Relaxed structures: Ba5V5O14

In Ba5V5O14, one V atom in 5 (site 2 of 3) was replaced by Cr, Hf or Bi. All runs used one cell of 24 atoms, in which the atoms and the lattice relaxed.

Ba5V5O14 (P-3m1), spin-polarized, relaxed in BEEF-vdW (VASP) (doubtful):
{"group": "P-3m1", "cell": {"a": 5.86, "c": 12.025}, "sites": [["Ba", "1a", 0, 0, 0], ["Ba", "2d", "1/3", "2/3", 0.2357], ["Ba", "2d", "1/3", "2/3", 0.5731], ["O", "2d", "1/3", "2/3", 0.0086], ["O", "6i", 0.1532, 0.3064, 0.4002], ["O", "6i", 0.1687, 0.3375, 0.8102], ["V", "1b", 0, 0, 0.5], ["V", "2c", 0, 0, 0.2924], ["V", "2d", "1/3", "2/3", 0.8658]]}

Cr substituting for V (site 2 of 3) in Ba5V5O14 (P-3m1), 1 in 5, spin-polarized, relaxed in r2SCAN (our DFT code):
24
Lattice="5.7608 0 0 -2.8804 4.989 0 0 0 12.0567" pbc="T T T"
Ba 0 0 0.017
O 0 3.326 0.092
V 2.88 1.663 1.611
O 1.441 0.832 2.259
O 4.32 0.832 2.259
O 2.88 3.326 2.259
Ba 0 3.326 2.825
Cr 0 0 3.499
O 0 1.498 4.741
O -1.583 4.24 4.741
O 1.583 4.24 4.741
Ba 2.88 1.663 5.15
V 0 0 6.069
Ba 0 3.326 6.882
O 1.321 0.763 7.286
O 4.439 0.763 7.286
O 2.88 3.463 7.286
V 0 0 8.581
Ba 2.88 1.663 9.221
O 0 1.68 9.806
O -1.425 4.149 9.806
O 1.425 4.149 9.806
V 0 3.326 10.457
O 2.88 1.663 11.974

Cr substituting for V (site 2 of 3) in Ba5V5O14 (P-3m1), 1 in 5, spin-polarized, relaxed in PBEsol (our DFT code) (doubtful):
24
Lattice="5.7125 0 0 -2.8562 4.9472 0 0 0 11.7895" pbc="T T T"
Ba 0 0 0.02
O 0 3.298 0.111
V 2.856 1.649 1.601
O 1.423 0.822 2.267
O 4.289 0.822 2.267
O 2.856 3.304 2.267
Ba 0 3.298 2.762
Cr 0 0 3.445
O 0 1.512 4.688
O -1.547 4.191 4.688
O 1.547 4.191 4.688
Ba 2.856 1.649 5.004
V 0 0 5.905
Ba 0 3.298 6.746
O 1.322 0.763 7.083
O 4.391 0.763 7.083
O 2.856 3.421 7.083
V 0 0 8.34
Ba 2.856 1.649 9.028
O 0 1.652 9.538
O -1.426 4.121 9.538
O 1.426 4.121 9.538
V 0 3.298 10.203
O 2.856 1.649 11.689

Cr substituting for V (site 2 of 3) in Ba5V5O14 (P-3m1), 1 in 5, spin-polarized, relaxed in BEEF-vdW (VASP):
24
Lattice="5.851 0 0 -2.9255 5.0671 0 0 0 12.0392" pbc="T T T"
Ba 0 0 0.018
O 0 3.378 0.1
V 2.925 1.689 1.623
O 1.471 0.849 2.279
O 4.38 0.849 2.279
O 2.925 3.368 2.279
Ba 0 3.378 2.819
Cr 0 0 3.566
O 0 1.545 4.786
O -1.588 4.295 4.786
O 1.588 4.295 4.786
Ba 2.925 1.689 5.133
V 0 0 6.042
Ba 0 3.378 6.894
O 1.348 0.778 7.229
O 4.503 0.778 7.229
O 2.925 3.511 7.229
V 0 0 8.52
Ba 2.925 1.689 9.208
O 0 1.708 9.758
O -1.446 4.213 9.758
O 1.446 4.213 9.758
V 0 3.378 10.425
O 2.925 1.689 11.951

Hf substituting for V (site 2 of 3) in Ba5V5O14 (P-3m1), 1 in 5, spin-polarized, relaxed in r2SCAN (our DFT code) (doubtful):
24
Lattice="5.8561 0 0 -2.928 5.0715 0 0 0 12.0619" pbc="T T T"
O 0 3.381 0.068
V 2.928 1.691 1.496
O 1.459 0.842 2.276
O 4.397 0.842 2.276
O 2.928 3.387 2.276
Ba 0 3.381 2.795
Hf 0 0 3.493
O 0 1.569 4.852
O -1.569 4.287 4.852
O 1.569 4.287 4.852
Ba 2.928 1.691 5.197
V 0 0 6.18
Ba 0 3.381 6.91
O 1.35 0.779 7.267
O 4.506 0.779 7.267
O 2.928 3.513 7.267
V 0 0 8.589
Ba 2.928 1.691 9.221
O 0 1.733 9.788
O -1.428 4.205 9.788
O 1.428 4.205 9.788
V 0 3.381 10.436
O 2.928 1.691 11.833
Ba 0 0 12.004

Hf substituting for V (site 2 of 3) in Ba5V5O14 (P-3m1), 1 in 5, spin-polarized, relaxed in PBEsol (our DFT code) (doubtful):
24
Lattice="5.7938 0 0 -2.8969 5.0175 0 0 0 11.953" pbc="T T T"
O 0 3.345 0.083
V 2.897 1.673 1.484
O 1.452 0.838 2.237
O 4.342 0.838 2.237
O 2.897 3.341 2.237
Ba 0 3.345 2.77
Hf 0 0 3.477
O 0 1.57 4.816
O -1.537 4.232 4.816
O 1.537 4.232 4.816
Ba 2.897 1.673 5.185
V 0 0 6.134
Ba 0 3.345 6.864
O 1.344 0.776 7.232
O 4.45 0.776 7.232
O 2.897 3.466 7.232
V 0 0 8.476
Ba 2.897 1.673 9.15
O 0 1.684 9.67
O -1.439 4.176 9.67
O 1.439 4.176 9.67
V 0 3.345 10.332
O 2.897 1.673 11.735
Ba 0 0 11.857

Hf substituting for V (site 2 of 3) in Ba5V5O14 (P-3m1), 1 in 5, spin-polarized, relaxed in BEEF-vdW (VASP) (doubtful):
24
Lattice="5.9215 0 0 -2.9608 5.1282 0 0 0 12.1489" pbc="T T T"
O 0 3.419 0.07
V 2.961 1.709 1.531
O 1.477 0.852 2.305
O 4.445 0.852 2.305
O 2.961 3.423 2.305
Ba 0 3.419 2.811
Hf 0 0 3.538
O 0 1.586 4.882
O -1.587 4.335 4.882
O 1.587 4.335 4.882
Ba 2.961 1.709 5.23
V 0 0 6.241
Ba 0 3.419 6.95
O 1.37 0.791 7.326
O 4.551 0.791 7.326
O 2.961 3.546 7.326
V 0 0 8.604
Ba 2.961 1.709 9.306
O 0 1.738 9.839
O -1.456 4.259 9.839
O 1.456 4.259 9.839
V 0 3.419 10.502
O 2.961 1.709 11.951
Ba 0 0 12.072

Bi substituting for V (site 2 of 3) in Ba5V5O14 (P-3m1), 1 in 5, spin-polarized, relaxed in r2SCAN (our DFT code):
24
Lattice="5.7392 0 0 -2.8696 4.9703 0 0 0 14.1332" pbc="T T T"
V 2.87 1.657 1.108
O 1.477 0.853 1.692
O 4.262 0.853 1.692
O 2.87 3.264 1.692
Ba 0 3.314 2.378
Bi 0 0 4.264
Ba 2.87 1.657 6.526
O 0 1.529 6.638
O -1.545 4.206 6.638
O 1.545 4.206 6.638
V 0 0 7.436
Ba 0 3.314 8.615
O 1.279 0.738 8.975
O 4.461 0.738 8.975
O 2.87 3.494 8.975
V 0 0 10.119
Ba 2.87 1.657 10.878
O 0 1.689 11.446
O -1.407 4.126 11.446
O 1.407 4.126 11.446
V 0 3.314 12.102
O 2.87 1.657 13.534
Ba 0 0 13.803
O 0 3.314 13.781

Bi substituting for V (site 2 of 3) in Ba5V5O14 (P-3m1), 1 in 5, spin-polarized, relaxed in PBEsol (our DFT code):
24
Lattice="5.6775 0 0 -2.8388 4.9169 0 0 0 13.9259" pbc="T T T"
V 2.839 1.639 1.126
O 1.446 0.835 1.71
O 4.231 0.835 1.71
O 2.839 3.247 1.71
Ba 0 3.278 2.382
Bi 0 0 4.165
Ba 2.839 1.639 6.272
O 0 1.53 6.516
O -1.514 4.152 6.516
O 1.514 4.152 6.516
V 0 0 7.313
Ba 0 3.278 8.478
O 1.267 0.732 8.862
O 4.41 0.732 8.862
O 2.839 3.454 8.862
V 0 0 9.974
Ba 2.839 1.639 10.746
O 0 1.647 11.258
O -1.412 4.093 11.258
O 1.412 4.093 11.258
V 0 3.278 11.93
O 2.839 1.639 13.343
Ba 0 0 13.618
O 0 3.278 13.615

Bi substituting for V (site 2 of 3) in Ba5V5O14 (P-3m1), 1 in 5, spin-polarized, relaxed in BEEF-vdW (VASP):
24
Lattice="5.8131 0 0 -2.9066 5.0343 0 0 0 14.4812" pbc="T T T"
V 2.907 1.678 1.099
O 1.498 0.865 1.689
O 4.315 0.865 1.689
O 2.907 3.305 1.689
Ba 0 3.356 2.388
Bi 0 0 4.318
Ba 2.907 1.678 6.478
O 0 1.554 6.867
O -1.561 4.257 6.867
O 1.561 4.257 6.867
V 0 0 7.64
Ba 0 3.356 8.854
O 1.29 0.745 9.271
O 4.524 0.745 9.271
O 2.907 3.545 9.271
V 0 0 10.356
Ba 2.907 1.678 11.198
O 0 1.707 11.736
O -1.428 4.181 11.736
O 1.428 4.181 11.736
V 0 3.356 12.397
O 2.907 1.678 13.854
Ba 0 0 14.132
O 0 3.356 14.095
